Relaxed structures from a DFT study of interstitial Ru in GeSe (Pnma)

They can include metastable forms and reference structures, such as a clean host or a free molecule. Learned potentials proposed many of the starting structures, and made any amorphous part.

A periodic cell (Ge24RuSe24, charge +2), relaxed in r2SCAN+rVV10 with forces of up to 0.11 eV/Å left:
49
Lattice="0 -3.7969 -9.0978 0 -11.3908 0 -10.9665 0 -4.5489" pbc="T T T"
Se -9.377 -8.53 -11.559
Se -9.344 -4.75 -11.504
Se -9.488 -12.365 -11.385
Ge -6.889 -8.523 -10.85
Ge -6.878 -4.68 -10.894
Ge -7.119 -12.338 -10.693
Ge -1.437 -8.54 -9.561
Ge -1.465 -12.374 -9.501
Ge -1.464 -4.716 -9.535
Se -7.178 -6.606 -9.227
Se -7.222 -10.429 -9.149
Se -3.908 -4.758 -9.058
Se -7.202 -2.834 -9.11
Se -3.915 -12.388 -8.965
Se -3.882 -8.589 -9.002
Ge -9.662 -10.446 -8.458
Ge -9.605 -6.638 -8.532
Ge -9.646 -2.845 -8.358
Ge -4.115 -10.474 -7.295
Ge -4.106 -6.713 -7.29
Ge -4.257 -2.914 -7.35
Se -1.586 -10.551 -6.881
Se -9.244 -8.522 -6.889
Se -1.541 -6.557 -6.922
Se -9.154 -12.278 -6.755
Se -9.164 -4.789 -6.796
Se -1.791 -2.862 -6.658
Ge -6.701 -8.468 -6.226
Ge -6.626 -4.727 -6.156
Ge -6.603 -12.29 -6.138
Ge -0.672 -8.532 -5.495
Ge -1.351 -12.324 -5.051
Ge -1.272 -4.774 -5.08
Se -3.473 -8.513 -4.935
Se -7.15 -10.298 -4.533
Se -7.175 -6.707 -4.466
Se -7.065 -2.828 -4.504
Se -3.873 -12.33 -4.43
Se -3.796 -4.805 -4.423
Ge -9.595 -2.787 -4.193
Ge -9.69 -10.431 -4.029
Ge -9.74 -6.739 -4.048
Ru -5.655 -8.552 -3.431
Ge -3.989 -10.252 -3.113
Ge -3.972 -6.869 -3.082
Ge -4.135 -2.89 -2.699
Se -1.764 -10.407 -2.205
Se -1.736 -6.703 -2.121
Se -1.673 -2.837 -2.126

A periodic cell (Ge24RuSe24, charge +4), relaxed in r2SCAN+rVV10 with forces of up to 0.15 eV/Å left:
49
Lattice="0 -3.7969 -9.0978 0 -11.3908 0 -10.9665 0 -4.5489" pbc="T T T"
Se -9.423 -12.337 -11.602
Se -9.374 -8.509 -11.586
Se -9.298 -4.743 -11.488
Ge -6.852 -4.663 -10.809
Ge -6.972 -12.179 -10.733
Ge -6.874 -8.479 -10.674
Ge -1.439 -12.331 -9.582
Ge -1.562 -8.531 -9.567
Ge -1.397 -4.811 -9.539
Se -7.316 -2.739 -9.155
Se -7.663 -10.357 -9.09
Se -4.044 -8.552 -9.089
Se -7.299 -6.561 -9.112
Se -3.922 -12.36 -9.01
Se -3.877 -4.785 -8.864
Ge -9.768 -6.606 -8.598
Ge -9.676 -2.737 -8.466
Ge -9.997 -10.359 -8.197
Ge -4.144 -10.423 -7.323
Ge -4.227 -6.747 -7.25
Ge -4.118 -2.798 -7.232
Se -1.54 -10.43 -7.074
Se -9.394 -4.681 -6.95
Se -9.411 -12.299 -6.773
Se -9.493 -8.43 -6.797
Se -1.593 -6.598 -6.796
Se -1.506 -2.896 -6.728
Ge -6.834 -12.233 -6.268
Ge -6.938 -8.466 -6.306
Ge -6.821 -4.66 -6.282
Ge -0.551 -8.522 -5.745
Ge -0.348 -12.624 -5.391
Ge -1.267 -4.782 -5.014
Se -7.205 -10.349 -4.591
Se -7.312 -6.562 -4.636
Se -7.15 -2.79 -4.584
Se -3.443 -12.139 -4.528
Ru -1.332 -10.524 -4.512
Se -3.391 -8.797 -4.513
Se -3.723 -4.781 -4.528
Ge -9.837 -6.611 -4.18
Ge -9.662 -2.75 -4.167
Ge -9.717 -10.55 -4.113
Ge -4.018 -2.742 -2.97
Ge -4.441 -10.474 -2.92
Ge -3.993 -6.802 -2.946
Se -1.66 -6.644 -2.164
Se -1.659 -2.836 -2.174
Se -1.916 -10.49 -2.067

A periodic cell (Ge24RuSe24), relaxed in r2SCAN+rVV10 with forces of up to 0.10 eV/Å left:
49
Lattice="0 -3.7969 -9.0978 0 -11.3908 0 -10.9665 0 -4.5489" pbc="T T T"
Se -9.401 -8.519 -11.577
Se -9.469 -12.345 -11.471
Se -9.38 -4.726 -11.534
Ge -6.869 -4.675 -10.896
Ge -7.09 -12.257 -10.777
Ge -6.901 -8.507 -10.849
Ge -1.43 -12.421 -9.656
Ge -1.505 -4.594 -9.652
Ge -1.445 -8.481 -9.583
Se -7.268 -10.403 -9.163
Se -7.198 -6.619 -9.197
Se -7.234 -2.787 -9.192
Se -3.878 -12.403 -8.989
Se -3.867 -8.574 -8.954
Se -3.91 -4.795 -9.011
Ge -9.633 -6.678 -8.527
Ge -9.736 -10.429 -8.421
Ge -9.697 -2.789 -8.438
Ge -4.217 -2.937 -7.361
Ge -4.067 -10.496 -7.308
Ge -4.059 -6.799 -7.103
Se -1.567 -10.581 -6.874
Se -9.196 -8.523 -6.89
Se -1.508 -6.586 -6.909
Se -9.254 -4.734 -6.863
Se -9.177 -12.295 -6.781
Se -1.743 -2.875 -6.7
Ge -6.551 -12.331 -6.174
Ge -6.737 -4.715 -6.244
Ge -6.452 -8.458 -6.072
Ge -0.708 -8.577 -5.444
Ge -1.275 -4.776 -5.106
Ge -1.47 -12.351 -5.028
Se -3.512 -8.517 -5.015
Se -3.955 -12.34 -4.473
Se -7.116 -10.388 -4.543
Se -7.194 -6.595 -4.519
Se -3.801 -4.792 -4.486
Se -7.118 -2.838 -4.549
Ge -9.654 -2.755 -4.206
Ge -9.684 -10.437 -4.091
Ge -9.736 -6.715 -4.131
Ru -5.589 -8.565 -3.524
Ge -3.898 -6.903 -3.193
Ge -4.164 -2.855 -2.816
Ge -4.51 -10.514 -2.516
Se -1.912 -10.357 -2.324
Se -1.705 -6.65 -2.154
Se -1.702 -2.814 -2.174

A periodic cell (Ge24RuSe24, charge -2), relaxed in r2SCAN+rVV10 with forces of up to 0.16 eV/Å left:
49
Lattice="0 -3.7969 -9.0978 0 -11.3908 0 -10.9665 0 -4.5489" pbc="T T T"
Ge -9.808 -14.295 -13.08
Se -9.374 -8.56 -11.523
Se -9.465 -12.337 -11.436
Se -9.442 -4.831 -11.413
Ge -6.873 -4.686 -11.043
Ge -7.023 -12.31 -10.862
Ge -6.86 -8.492 -10.817
Se -7.174 -2.846 -9.265
Se -7.178 -10.46 -9.213
Se -7.138 -6.652 -9.172
Se -3.825 -12.306 -8.959
Se -3.746 -8.539 -8.963
Se -3.866 -4.732 -9.037
Ge -9.637 -2.902 -8.555
Ge -9.634 -10.424 -8.466
Ge -9.549 -6.784 -8.435
Ge -4.182 -2.88 -7.378
Ge -4.031 -10.398 -7.263
Ge -4.024 -6.77 -7.109
Se -9.306 -12.369 -6.88
Se -9.151 -4.76 -6.902
Se -1.543 -10.525 -6.816
Se -9.007 -8.659 -6.776
Se -1.496 -6.53 -6.835
Se -1.72 -2.852 -6.661
Ge -6.793 -12.268 -6.179
Ge -6.331 -8.345 -6.191
Ge -6.616 -4.695 -6.239
Ge -0.844 -8.538 -5.314
Ge -1.443 -12.335 -4.989
Ge -1.45 -4.746 -4.991
Se -3.505 -8.322 -4.863
Se -3.935 -12.333 -4.566
Se -7.19 -6.572 -4.554
Se -7.139 -2.839 -4.586
Se -3.951 -4.798 -4.54
Se -7.287 -10.59 -4.37
Ge -9.752 -6.725 -4.104
Ge -9.68 -2.849 -4.112
Ru -5.777 -8.683 -3.769
Ge -4.216 -6.889 -2.873
Ge -4.243 -2.874 -2.928
Ge -4.599 -10.557 -2.681
Se -1.972 -10.269 -2.352
Se -1.771 -2.803 -2.253
Se -1.44 -6.606 -2.155
Ge -1.503 -0.763 -0.655
Ge -1.351 -8.523 -0.586
Ge -1.308 -4.662 -0.554

A periodic cell (Ge24RuSe24, charge -1, net moment 1 μB), relaxed in r2SCAN+rVV10 with forces of up to 0.16 eV/Å left:
49
Lattice="0 -3.7969 -9.0978 0 -11.3908 0 -10.9665 0 -4.5489" pbc="T T T"
Se -9.466 -12.361 -11.566
Se -9.451 -8.523 -11.618
Se -9.344 -4.732 -11.623
Ge -6.951 -8.543 -10.86
Ge -6.849 -4.663 -10.933
Ge -7.121 -12.237 -10.791
Ge -1.47 -8.546 -9.599
Se -7.329 -10.406 -9.155
Se -7.241 -6.629 -9.233
Se -7.275 -2.798 -9.237
Se -3.877 -12.49 -9.092
Se -3.903 -4.849 -9.058
Se -3.888 -8.579 -8.881
Ge -9.654 -6.699 -8.515
Ge -9.805 -10.485 -8.404
Ge -9.745 -2.784 -8.423
Ge -4.194 -2.967 -7.459
Ge -4.038 -10.291 -7.009
Ge -4.052 -6.786 -7.044
Se -1.569 -10.629 -6.889
Se -9.245 -8.553 -6.878
Se -1.503 -6.592 -6.905
Se -9.219 -4.739 -6.882
Se -9.127 -12.328 -6.816
Se -1.754 -2.936 -6.749
Ge -6.65 -4.699 -6.259
Ge -6.468 -8.441 -6.073
Ge -6.022 -12.354 -6.03
Ge -0.723 -8.589 -5.45
Ge -1.475 -12.421 -5.086
Se -3.641 -8.595 -5.11
Ge -1.316 -4.802 -5.087
Se -6.992 -10.387 -4.524
Se -7.194 -6.579 -4.543
Se -3.82 -4.858 -4.498
Se -7.051 -2.872 -4.541
Se -3.929 -12.339 -4.402
Ge -9.601 -2.733 -4.319
Ge -9.567 -10.46 -4.222
Ge -9.746 -6.698 -4.186
Ru -5.557 -8.419 -3.505
Ge -4.205 -2.928 -2.857
Ge -4.303 -6.592 -2.671
Se -1.853 -10.385 -2.422
Ge -4.454 -10.187 -2.225
Se -1.84 -6.67 -2.182
Se -1.736 -2.866 -2.202
Ge -1.432 -8.646 -0.619
Ge -1.497 -0.817 -0.631

A periodic cell (Ge24RuSe24, charge +1, net moment 1 μB), relaxed in r2SCAN+rVV10:
49
Lattice="0 -3.7969 -9.0978 0 -11.3908 0 -10.9665 0 -4.5489" pbc="T T T"
Ge -9.673 -14.213 -13.104
Se -9.367 -8.51 -11.513
Se -9.321 -4.722 -11.472
Se -9.441 -12.344 -11.389
Ge -6.849 -4.658 -10.851
Ge -6.854 -8.493 -10.847
Ge -7.056 -12.309 -10.715
Ge -1.445 -4.624 -9.666
Ge -1.377 -12.395 -9.632
Ge -1.417 -8.507 -9.575
Se -7.207 -10.397 -9.159
Se -7.163 -6.594 -9.197
Se -3.872 -4.727 -9.137
Se -7.195 -2.796 -9.1
Se -3.819 -12.381 -8.983
Se -3.851 -8.602 -8.956
Ge -9.613 -6.626 -8.554
Ge -9.66 -10.447 -8.463
Ge -9.669 -2.802 -8.401
Ge -4.19 -2.939 -7.402
Ge -4.05 -10.518 -7.292
Ge -4.084 -6.806 -7.147
Se -9.235 -8.508 -6.901
Se -1.533 -6.562 -6.903
Se -9.182 -12.276 -6.761
Se -1.544 -10.585 -6.838
Se -9.236 -4.747 -6.822
Se -1.741 -2.868 -6.66
Ge -6.607 -12.313 -6.159
Ge -6.69 -8.471 -6.214
Ge -6.715 -4.725 -6.199
Ge -0.809 -8.564 -5.406
Se -3.581 -8.456 -5.052
Ge -1.306 -4.774 -5.073
Ge -1.422 -12.347 -4.996
Se -7.132 -10.329 -4.563
Se -7.151 -6.683 -4.492
Se -7.117 -2.835 -4.529
Se -3.933 -12.354 -4.395
Se -3.82 -4.804 -4.44
Ge -9.641 -2.768 -4.132
Ge -9.699 -6.703 -4.028
Ru -5.57 -8.63 -3.452
Ge -3.907 -6.906 -3.145
Ge -4.144 -2.902 -2.73
Ge -4.299 -10.515 -2.632
Se -1.815 -10.337 -2.345
Se -1.684 -6.665 -2.165
Se -1.662 -2.836 -2.171

A periodic cell (Ge24RuSe24, charge +3, net moment 1 μB), relaxed in r2SCAN+rVV10 with forces of up to 0.23 eV/Å left:
49
Lattice="0 -3.7969 -9.0978 0 -11.3908 0 -10.9665 0 -4.5489" pbc="T T T"
Se -9.415 -12.339 -11.573
Se -9.369 -8.494 -11.594
Se -9.292 -4.727 -11.512
Ge -6.853 -4.678 -10.813
Ge -6.944 -12.195 -10.73
Ge -6.928 -8.501 -10.735
Ge -1.434 -12.338 -9.581
Ge -1.517 -8.521 -9.544
Ge -1.458 -4.829 -9.488
Se -7.61 -10.356 -9.1
Se -3.991 -8.546 -9.077
Se -7.314 -6.584 -9.148
Se -7.301 -2.751 -9.145
Se -3.92 -12.348 -9.012
Se -3.939 -4.772 -8.883
Ge -9.797 -6.592 -8.603
Ge -9.658 -2.746 -8.44
Ge -9.993 -10.381 -8.254
Ge -4.102 -10.407 -7.315
Ge -4.214 -6.737 -7.253
Ge -4.145 -2.78 -7.246
Se -1.526 -10.415 -7.029
Se -1.623 -6.575 -6.86
Se -9.37 -4.665 -6.919
Se -9.389 -12.297 -6.77
Se -9.509 -8.437 -6.838
Se -1.526 -2.906 -6.751
Ge -6.953 -8.446 -6.351
Ge -6.812 -12.22 -6.288
Ge -6.801 -4.653 -6.277
Ge -0.59 -8.458 -5.587
Ge -0.362 -12.683 -5.37
Ge -1.294 -4.798 -5.066
Se -7.304 -6.569 -4.653
Se -7.192 -10.324 -4.619
Se -7.091 -2.764 -4.587
Se -3.508 -12.156 -4.528
Ru -1.369 -10.658 -4.489
Se -3.393 -8.771 -4.507
Se -3.745 -4.779 -4.526
Ge -9.828 -6.596 -4.152
Ge -9.602 -2.748 -4.195
Ge -9.691 -10.52 -4.131
Ge -4.433 -10.462 -2.908
Ge -3.998 -6.797 -2.931
Ge -4.042 -2.752 -2.95
Se -1.669 -2.83 -2.158
Se -1.93 -10.534 -2.051
Se -1.652 -6.634 -2.146

A periodic cell (Ge24RuSe24, charge +2), relaxed in r2SCAN+rVV10 with forces of up to 0.11 eV/Å left:
49
Lattice="0 -3.7969 -9.0978 0 -11.3908 0 -10.9665 0 -4.5489" pbc="T T T"
Ge -9.325 -14.21 -12.938
Se -9.256 -8.486 -11.547
Se -9.194 -12.278 -11.445
Se -9.254 -4.707 -11.384
Ge -6.747 -12.334 -10.756
Ge -6.797 -8.369 -10.846
Ge -6.834 -4.679 -10.594
Ge -1.234 -8.548 -9.529
Se -7.016 -10.34 -9.22
Se -3.728 -12.454 -8.956
Se -3.699 -8.585 -9.021
Se -7.314 -6.618 -9.045
Se -3.668 -4.774 -9.05
Se -7.298 -2.745 -8.998
Ge -9.492 -10.355 -8.755
Ge -9.888 -6.632 -8.418
Ge -9.86 -2.799 -8.438
Ge -3.974 -10.468 -7.321
Ge -3.973 -6.704 -7.333
Ge -4.007 -2.968 -7.264
Se -9.245 -12.093 -6.919
Se -9.276 -8.659 -6.849
Se -9.389 -4.71 -6.797
Se -1.539 -10.518 -6.707
Se -1.541 -6.652 -6.745
Se -1.574 -2.909 -6.652
Ge -6.847 -4.625 -6.371
Ge -6.722 -12.277 -6.331
Ge -6.704 -8.4 -6.33
Ru -10.733 -10.436 -5.686
Ge -1.397 -12.378 -4.971
Ge -1.325 -8.607 -5.023
Ge -1.26 -4.79 -5.021
Se -3.877 -8.525 -4.661
Se -7.167 -2.748 -4.663
Se -3.925 -12.5 -4.631
Se -6.949 -10.365 -4.64
Se -7.053 -6.551 -4.637
Se -3.733 -4.814 -4.419
Ge -9.51 -6.61 -4.129
Ge -9.633 -2.773 -4.075
Ge -4.67 -10.502 -3.149
Ge -4.146 -6.75 -2.847
Ge -4.146 -2.901 -2.802
Se -1.932 -10.452 -2.652
Se -1.588 -2.845 -2.172
Se -1.608 -6.72 -2.134
Ge -1.472 -8.784 -0.788
Ge -1.424 -0.771 -0.841

A periodic cell (Ge24RuSe24, charge +1, net moment 1 μB), relaxed in r2SCAN+rVV10 with forces of up to 0.11 eV/Å left:
49
Lattice="0 -3.7969 -9.0978 0 -11.3908 0 -10.9665 0 -4.5489" pbc="T T T"
Ge -9.826 -14.38 -13.128
Ge -9.461 -6.969 -13.018
Ge -10.422 -10.454 -12.704
Ru -6.63 -10.018 -11.504
Se -9.318 -4.866 -11.472
Se -9.682 -12.481 -11.373
Se -8.934 -8.845 -11.306
Ge -7.209 -12.343 -11.145
Ge -6.821 -4.594 -10.973
Ge -5.777 -7.939 -10.755
Ge -1.49 -12.321 -9.587
Ge -1.413 -8.596 -9.605
Ge -1.23 -4.729 -9.594
Se -7.113 -2.697 -9.349
Se -6.919 -6.416 -9.156
Se -3.935 -12.431 -9.115
Se -3.712 -4.795 -9.053
Se -6.936 -10.482 -9.049
Se -3.921 -8.512 -8.965
Ge -9.427 -6.656 -8.728
Ge -9.594 -2.794 -8.636
Ge -9.428 -10.335 -8.546
Ge -4.821 -10.57 -7.566
Ge -4.167 -2.911 -7.391
Ge -4.119 -6.588 -7.286
Se -9.191 -4.694 -7.043
Se -9.292 -12.296 -6.868
Se -9.192 -8.429 -6.903
Se -1.63 -6.696 -6.764
Se -1.678 -2.839 -6.771
Se -1.66 -10.441 -6.691
Ge -6.696 -4.645 -6.339
Ge -6.893 -12.26 -6.159
Ge -6.763 -8.46 -6.178
Ge -1.277 -12.34 -5.052
Ge -1.209 -4.747 -5.133
Ge -1.256 -8.546 -5.024
Se -7.373 -6.473 -4.741
Se -3.708 -4.747 -4.561
Se -3.828 -12.333 -4.543
Se -7.299 -10.325 -4.477
Se -3.777 -8.59 -4.516
Se -7.051 -2.837 -4.548
Ge -4.321 -6.677 -3.003
Ge -3.868 -2.835 -2.925
Ge -4.138 -10.478 -2.78
Se -1.658 -10.459 -2.188
Se -1.926 -6.655 -2.183
Se -1.485 -2.902 -2.159

A periodic cell (Ge24RuSe24, charge +1, net moment 1 μB), relaxed in r2SCAN+rVV10:
49
Lattice="0 -3.7969 -9.0978 0 -11.3908 0 -10.9665 0 -4.5489" pbc="T T T"
Se -9.25 -8.538 -11.456
Se -9.323 -4.746 -11.544
Se -9.292 -12.343 -11.429
Ge -6.842 -4.65 -10.871
Ge -6.769 -8.551 -10.808
Ge -6.839 -12.337 -10.691
Ge -1.286 -4.79 -9.601
Ge -1.163 -8.552 -9.491
Se -7.101 -6.598 -9.232
Se -3.778 -12.407 -9.13
Se -7.247 -10.396 -9.079
Se -3.749 -4.847 -9.071
Se -7.314 -2.865 -9.103
Se -3.642 -8.682 -9.05
Ge -9.585 -6.639 -8.699
Ge -9.78 -10.433 -8.524
Ge -9.892 -2.85 -8.493
Ge -4.067 -10.551 -7.364
Ge -4.055 -6.763 -7.399
Ge -4.037 -2.94 -7.407
Se -9.372 -12.333 -6.864
Se -9.275 -8.417 -6.92
Se -9.323 -4.88 -6.889
Se -1.607 -2.894 -6.807
Se -1.668 -10.558 -6.71
Se -1.608 -6.726 -6.719
Ge -6.846 -12.301 -6.371
Ge -6.749 -8.515 -6.319
Ge -6.756 -4.686 -6.311
Ru -10.848 -6.606 -5.738
Ge -1.33 -12.414 -5.09
Ge -1.386 -4.816 -5.068
Ge -1.395 -8.574 -4.952
Se -7.172 -10.414 -4.672
Se -7.138 -2.816 -4.652
Se -3.938 -8.726 -4.644
Se -6.988 -6.609 -4.629
Se -3.907 -4.743 -4.645
Se -3.777 -12.462 -4.427
Ge -9.643 -10.431 -4.103
Ge -9.607 -2.878 -4.107
Ge -9.387 -6.654 -3.903
Ge -4.454 -6.735 -3.075
Ge -4.177 -10.524 -2.838
Se -1.838 -6.77 -2.829
Ge -4.107 -2.988 -2.799
Se -1.628 -10.469 -2.204
Se -1.59 -2.938 -2.164
Ge -1.535 -8.35 -0.919

A periodic cell (Ge24RuSe24), relaxed in r2SCAN+rVV10 with forces of up to 0.18 eV/Å left:
49
Lattice="0 -3.7969 -9.0978 0 -11.3908 0 -10.9665 0 -4.5489" pbc="T T T"
Se -9.317 -8.484 -11.589
Se -9.319 -4.721 -11.458
Se -9.369 -12.34 -11.429
Ge -6.901 -12.285 -10.858
Ge -6.839 -8.502 -10.823
Ge -6.843 -4.675 -10.839
Ge -1.349 -8.58 -9.579
Ge -1.353 -4.832 -9.582
Ge -1.371 -12.383 -9.544
Se -7.367 -10.393 -9.187
Se -7.108 -6.618 -9.162
Se -7.185 -2.794 -9.15
Se -3.828 -8.646 -9.052
Se -3.862 -4.83 -9.095
Se -3.856 -12.352 -9.031
Ge -9.538 -6.477 -8.453
Ge -9.65 -2.813 -8.518
Ge -9.803 -10.418 -8.446
Ge -4.175 -6.74 -7.389
Ge -4.19 -2.914 -7.416
Ge -4.007 -10.482 -7.267
Se -9.301 -12.292 -6.85
Se -9.282 -8.487 -6.889
Se -1.635 -6.593 -6.872
Se -1.523 -10.613 -6.848
Se -1.736 -2.887 -6.774
Se -9.19 -4.592 -6.736
Ge -6.737 -12.272 -6.252
Ge -6.799 -8.464 -6.294
Ge -6.712 -4.678 -6.166
Ge -0.313 -8.031 -5.288
Ge -1.346 -4.742 -5.142
Ge -1.517 -12.42 -4.934
Se -7.121 -10.37 -4.596
Se -7.18 -6.622 -4.555
Se -4.018 -12.521 -4.465
Se -3.433 -8.86 -4.535
Se -3.79 -4.908 -4.493
Se -7.088 -2.751 -4.52
Ru -1.156 -10.015 -4.43
Ge -9.602 -2.751 -4.178
Ge -9.736 -6.692 -4.05
Ge -9.633 -10.429 -4.026
Ge -4.462 -10.537 -2.923
Ge -3.961 -6.919 -2.885
Ge -4.169 -3.042 -2.776
Se -1.566 -6.712 -2.171
Se -1.68 -2.911 -2.194
Se -1.884 -10.455 -2.107

A periodic cell (Ge24RuSe24, charge -1, net moment 1 μB), relaxed in r2SCAN+rVV10 with forces of up to 0.13 eV/Å left:
49
Lattice="0 -3.7969 -9.0978 0 -11.3908 0 -10.9665 0 -4.5489" pbc="T T T"
Ge -9.749 -14.255 -13.108
Ge -10.531 -10.528 -12.825
Se -9.256 -4.815 -11.487
Se -9.457 -12.422 -11.376
Se -9.444 -8.402 -11.43
Ge -6.929 -12.218 -10.942
Ge -6.935 -8.53 -10.876
Ge -6.695 -4.664 -10.847
Ru -10.923 -6.535 -10.263
Ge -1.463 -8.494 -9.35
Ge -1.428 -4.89 -9.347
Se -7.319 -10.394 -9.214
Se -7.011 -6.607 -9.183
Se -7.099 -2.774 -9.208
Se -3.963 -8.751 -9.074
Se -3.96 -4.786 -9.078
Se -3.806 -12.499 -9.028
Ge -9.568 -2.838 -8.598
Ge -9.837 -10.375 -8.548
Ge -9.384 -6.532 -8.466
Ge -4.062 -10.62 -7.352
Ge -4.249 -6.776 -7.386
Se -1.717 -6.78 -7.417
Ge -4.174 -2.971 -7.323
Se -9.275 -12.336 -6.914
Se -9.324 -8.485 -6.899
Se -9.205 -4.697 -6.85
Se -1.655 -2.979 -6.738
Se -1.584 -10.453 -6.646
Ge -6.804 -12.267 -6.271
Ge -6.697 -4.816 -6.163
Ge -6.798 -8.431 -6.135
Ge -1.249 -12.435 -5.101
Ge -1.21 -4.7 -4.901
Se -3.629 -8.568 -4.729
Se -7.216 -10.399 -4.559
Se -7.053 -2.818 -4.593
Se -3.727 -12.425 -4.488
Se -7.308 -6.603 -4.519
Se -3.701 -4.842 -4.479
Ge -1.033 -8.195 -4.378
Ge -9.543 -2.825 -4.128
Ge -4.192 -6.841 -2.957
Ge -4.022 -10.405 -2.948
Ge -4.066 -2.918 -2.788
Se -1.622 -10.571 -2.197
Se -1.752 -6.804 -2.197
Se -1.622 -2.916 -2.059
Ge -1.381 -8.665 -0.581

A periodic cell (Ge24RuSe24, charge -2), relaxed in r2SCAN+rVV10 with forces of up to 0.10 eV/Å left:
49
Lattice="0 -3.7969 -9.0978 0 -11.3908 0 -10.9665 0 -4.5489" pbc="T T T"
Ge -9.854 -14.114 -12.957
Se -9.386 -4.753 -11.487
Se -9.363 -12.218 -11.329
Ge -6.842 -12.25 -10.903
Se -9.22 -8.441 -10.835
Ge -6.866 -4.621 -10.846
Ge -6.636 -8.475 -10.74
Ge -1.453 -12.388 -9.681
Ge -1.602 -8.69 -9.705
Se -7.09 -2.731 -9.162
Se -7.011 -10.449 -9.099
Se -6.981 -6.474 -9.102
Ge -9.551 -10.223 -8.979
Se -3.421 -4.759 -9.014
Se -3.902 -12.387 -8.949
Se -3.962 -8.538 -8.944
Ge -9.486 -6.747 -8.888
Ge -9.524 -2.865 -8.631
Ru -0.053 -8.746 -7.928
Ge -4.036 -3.025 -7.354
Ge -4.225 -10.479 -7.295
Ge -4.006 -6.496 -7.326
Se -9.357 -8.505 -7.082
Se -9.321 -12.281 -7.035
Se -9.122 -4.625 -6.905
Se -1.535 -6.784 -6.73
Se -1.526 -2.759 -6.726
Se -1.694 -10.33 -6.604
Ge -6.923 -8.457 -6.269
Ge -6.942 -12.378 -6.072
Ge -6.614 -4.639 -6.049
Ge -0.502 -4.741 -5.358
Ge -1.27 -12.336 -4.99
Ge -1.545 -8.541 -4.797
Ge -9.855 -3.438 -4.76
Se -7.363 -10.363 -4.597
Se -4.045 -8.526 -4.56
Se -7.302 -6.567 -4.559
Se -3.806 -12.367 -4.497
Se -3.854 -4.718 -4.53
Se -7.392 -2.842 -4.366
Ge -10 -6.86 -4.33
Ge -4.444 -6.564 -2.962
Ge -4.172 -10.466 -2.789
Ge -4.095 -2.88 -2.847
Se -1.752 -10.382 -2.294
Se -1.514 -3.017 -2.253
Se -1.861 -6.682 -2.239
Ge -0.227 -1.309 -0.789

A periodic cell (Ge24RuSe24, charge -2, net moment 2 μB), relaxed in r2SCAN+rVV10 with forces of up to 0.10 eV/Å left:
49
Lattice="0 -3.7969 -9.0978 0 -11.3908 0 -10.9665 0 -4.5489" pbc="T T T"
Ge -9.864 -14.157 -12.997
Se -9.377 -4.749 -11.495
Se -9.347 -12.222 -11.371
Ge -6.785 -12.207 -10.845
Se -9.182 -8.404 -10.847
Ge -6.841 -4.616 -10.821
Ge -6.511 -8.437 -10.644
Ge -1.619 -8.674 -9.733
Se -7.119 -2.717 -9.157
Se -6.984 -6.427 -9.058
Se -3.884 -12.412 -8.984
Se -7.004 -10.444 -9.026
Ge -9.589 -10.152 -8.998
Se -3.412 -4.805 -9.016
Se -3.967 -8.561 -8.93
Ge -9.527 -6.76 -8.907
Ge -9.561 -2.856 -8.605
Ru -0.076 -8.733 -7.932
Ge -4.014 -3.051 -7.379
Ge -4.239 -10.544 -7.253
Ge -3.99 -6.538 -7.314
Se -9.384 -8.455 -7.056
Se -9.357 -12.261 -7.043
Se -9.197 -4.613 -6.875
Se -1.518 -2.772 -6.753
Se -1.506 -6.851 -6.715
Se -1.707 -10.378 -6.642
Ge -6.906 -8.504 -6.29
Ge -6.954 -12.376 -6.103
Ge -6.703 -4.598 -6.108
Ge -0.469 -4.759 -5.372
Ge -1.308 -12.352 -4.995
Ge -1.518 -8.625 -4.784
Ge -9.887 -3.378 -4.732
Se -7.355 -10.378 -4.603
Se -4.066 -8.518 -4.563
Se -7.29 -6.574 -4.588
Se -3.838 -12.37 -4.532
Se -3.842 -4.73 -4.523
Se -7.408 -2.83 -4.375
Ge -9.807 -6.798 -4.167
Ge -4.408 -6.554 -2.939
Ge -4.21 -10.454 -2.83
Ge -4.116 -2.897 -2.844
Se -1.776 -10.392 -2.308
Se -1.853 -6.676 -2.277
Se -1.506 -2.999 -2.286
Ge -0.273 -1.283 -0.809
Ge -1.446 -8.585 -0.622

A periodic cell (Ge24RuSe24), relaxed in r2SCAN+rVV10 with forces of up to 0.18 eV/Å left:
49
Lattice="0 -3.7969 -9.0978 0 -11.3908 0 -10.9665 0 -4.5489" pbc="T T T"
Ge -9.726 -14.249 -13.083
Ge -10.46 -10.499 -12.774
Se -9.248 -4.804 -11.463
Se -9.432 -8.33 -11.434
Se -9.462 -12.413 -11.344
Ge -6.932 -12.173 -10.943
Ge -6.923 -8.503 -10.871
Ge -6.708 -4.642 -10.853
Ru -10.885 -6.587 -10.236
Ge -1.487 -8.589 -9.462
Ge -1.391 -4.922 -9.365
Se -7.33 -10.358 -9.209
Se -6.997 -6.594 -9.172
Se -3.949 -4.804 -9.151
Se -7.067 -2.749 -9.198
Se -3.979 -8.78 -9.106
Se -3.769 -12.479 -9.024
Ge -9.523 -2.815 -8.604
Ge -9.835 -10.377 -8.509
Ge -9.366 -6.521 -8.428
Ge -4.363 -6.782 -7.484
Se -1.771 -6.767 -7.386
Ge -4.263 -2.985 -7.412
Ge -4.049 -10.614 -7.334
Se -9.239 -12.331 -6.902
Se -9.323 -8.476 -6.871
Se -9.195 -4.676 -6.832
Se -1.715 -2.962 -6.734
Se -1.561 -10.448 -6.606
Ge -6.77 -12.238 -6.267
Ge -6.821 -8.41 -6.092
Ge -6.714 -4.816 -6.143
Ge -1.58 -4.959 -5.349
Ge -1.237 -12.406 -5.035
Se -3.582 -8.552 -4.677
Se -7.035 -2.795 -4.601
Se -3.717 -12.404 -4.466
Se -7.206 -10.386 -4.536
Se -7.365 -6.585 -4.475
Ge -0.984 -8.296 -4.423
Se -3.817 -4.868 -4.415
Ge -9.517 -2.772 -4.174
Ge -3.995 -10.395 -2.909
Ge -4.142 -6.896 -2.861
Ge -4.026 -2.861 -2.743
Se -1.582 -10.567 -2.178
Se -1.686 -6.792 -2.164
Se -1.579 -2.951 -2.092
Ge -1.318 -8.67 -0.55
